Relaxed structures: Sn2S3Se

Biaxial strain was applied to Sn2S3Se in the (001) plane. Positive strain is tensile. Indices refer to the conventional cell of the ordered crystal (Ima2). On the cubic axes of the simpler crystal in which S and Se aren't told apart, (001) is of the type {110}. The atoms and the rest of the lattice relaxed, so that the only stress is the imposed one.

Sn2S3Se (Ima2), relaxed in r2SCAN (our DFT code):
{"group": "Ima2", "cell": {"a": 7.532, "b": 10.546, "c": 7.418}, "sites": [["S", "4b", 0.25, 0.0044, 0.0057], ["S", "8c", 0.0108, 0.245, 0.247], ["Se", "4b", 0.25, 0.5051, 0.0056], ["Sn", "4a", 0, 0, 0.2465], ["Sn", "4b", 0.25, 0.2496, 0.9983]]}

Sn2S3Se (Ima2), relaxed in LDA (CP2K):
{"group": "Ima2", "cell": {"a": 7.39, "b": 10.337, "c": 7.271}, "sites": [["S", "4b", 0.25, 0.0023, 0.0011], ["S", "8c", 0.0063, 0.2475, 0.2468], ["Se", "4b", 0.25, 0.5078, 0.0104], ["Sn", "4a", 0, 0, 0.2469], ["Sn", "4b", 0.25, 0.25, 0.498]]}

Sn2S3Se (Ima2), -1% biaxial strain in the (001) plane, relaxed in r2SCAN (our DFT code):
{"group": "Ima2", "cell": {"a": 7.457, "b": 10.441, "c": 7.456}, "sites": [["S", "4b", 0.25, 0.003, 0.4942], ["S", "8c", 0.0094, 0.2464, 0.2529], ["Se", "4b", 0.25, 0.5066, 0.4948], ["Sn", "4a", 0, 0, 0.2536], ["Sn", "4b", 0.25, 0.2497, 0.5017]]}

Sn2S3Se (Ima2), -1% biaxial strain in the (001) plane, relaxed in LDA (CP2K):
{"group": "Ima2", "cell": {"a": 7.316, "b": 10.233, "c": 7.308}, "sites": [["S", "4b", 0.25, 0.0008, 0.4986], ["S", "8c", 0.0048, 0.2489, 0.2531], ["Se", "4b", 0.25, 0.5094, 0.49], ["Sn", "4a", 0, 0, 0.2531], ["Sn", "4b", 0.25, 0.2499, 0.002]]}

Sn2S3Se (Ima2), -2% biaxial strain in the (001) plane, relaxed in r2SCAN (our DFT code):
{"group": "Ima2", "cell": {"a": 7.381, "b": 10.335, "c": 7.499}, "sites": [["S", "4b", 0.25, 0.0017, 0.4939], ["S", "8c", 0.0081, 0.2478, 0.2528], ["Se", "4b", 0.25, 0.5081, 0.4952], ["Sn", "4a", 0, 0, 0.2536], ["Sn", "4b", 0.25, 0.2498, 0.5017]]}

Sn2S3Se (Ima2), -2% biaxial strain in the (001) plane, relaxed in PBEsol (our DFT code):
{"group": "Ima2", "cell": {"a": 7.326, "b": 10.25, "c": 7.436}, "sites": [["S", "4b", 0.25, 0.5004, 0.4967], ["S", "8c", 0.0053, 0.7495, 0.2529], ["Se", "4b", 0.25, 0.0107, 0.4919], ["Sn", "4a", 0, 0, 0.7537], ["Sn", "4b", 0.25, 0.7497, 0.0018]]}

Sn2S3Se (Ima2), -2% biaxial strain in the (001) plane, relaxed in LDA (CP2K):
{"group": "Ima2", "cell": {"a": 7.242, "b": 10.13, "c": 7.351}, "sites": [["S", "4b", 0.25, 0.0007, 0.9981], ["S", "8c", 0.0035, 0.7496, 0.753], ["Se", "4b", 0.25, 0.0112, 0.4907], ["Sn", "4a", 0, 0, 0.7532], ["Sn", "4b", 0.25, 0.7498, 0.0019]]}

Sn2S3Se (Ima2), -3% biaxial strain in the (001) plane, relaxed in r2SCAN (our DFT code):
{"group": "Ima2", "cell": {"a": 7.306, "b": 10.23, "c": 7.547}, "sites": [["S", "4b", 0.25, 0.0002, 0.4935], ["S", "8c", 0.0069, 0.2493, 0.2526], ["Se", "4b", 0.25, 0.5098, 0.4959], ["Sn", "4a", 0, 0, 0.2537], ["Sn", "4b", 0.25, 0.2499, 0.5016]]}

Sn2S3Se (Ima2), -3% biaxial strain in the (001) plane, relaxed in PBEsol (our DFT code):
{"group": "Ima2", "cell": {"a": 7.252, "b": 10.146, "c": 7.485}, "sites": [["S", "4b", 0.25, 0.0011, 0.9963], ["S", "8c", 0.0041, 0.7489, 0.7528], ["Se", "4b", 0.25, 0.0126, 0.4927], ["Sn", "4a", 0, 0, 0.7538], ["Sn", "4b", 0.25, 0.7495, 0.0017]]}

Sn2S3Se (Ima2), -3% biaxial strain in the (001) plane, relaxed in LDA (CP2K):
{"group": "Ima2", "cell": {"a": 7.168, "b": 10.027, "c": 7.4}, "sites": [["S", "4b", 0.25, 0.0022, 0.9975], ["S", "8c", 0.0022, 0.748, 0.7528], ["Se", "4b", 0.25, 0.013, 0.4916], ["Sn", "4a", 0, 0, 0.7534], ["Sn", "4b", 0.25, 0.7496, 0.0018]]}

Sn2S3Se (Ima2), -3% biaxial strain in the (001) plane, other dimensions held, relaxed in r2SCAN (our DFT code):
{"group": "Ima2", "cell": {"a": 7.306, "b": 10.23, "c": 7.418}, "sites": [["S", "4b", 0.25, 0.5003, 0.4966], ["S", "8c", 0.0054, 0.7492, 0.2527], ["Se", "4b", 0.25, 0.0097, 0.4924], ["Sn", "4a", 0, 0, 0.7537], ["Sn", "4b", 0.25, 0.7499, 0.5019]]}

Sn2S3Se (Ima2), -3% biaxial strain in the (001) plane, other dimensions held, relaxed in PBEsol (our DFT code):
{"group": "Ima2", "cell": {"a": 7.252, "b": 10.146, "c": 7.353}, "sites": [["S", "4b", 0.25, 0.0011, 0.9996], ["S", "8c", 0.0024, 0.749, 0.753], ["Se", "4b", 0.25, 0.0124, 0.4887], ["Sn", "4a", 0, 0, 0.7536], ["Sn", "4b", 0.25, 0.7495, 0.0021]]}

Sn2S3Se (Ima2), -3% biaxial strain in the (001) plane, other dimensions held, relaxed in LDA (CP2K):
{"group": "Ima2", "cell": {"a": 7.168, "b": 10.027, "c": 7.271}, "sites": [["S", "4b", 0.25, 0.0021, 0.0009], ["S", "8c", 0.0008, 0.7482, 0.753], ["Se", "4b", 0.25, 0.0128, 0.4878], ["Sn", "4a", 0, 0, 0.7533], ["Sn", "4b", 0.25, 0.7496, 0.0021]]}
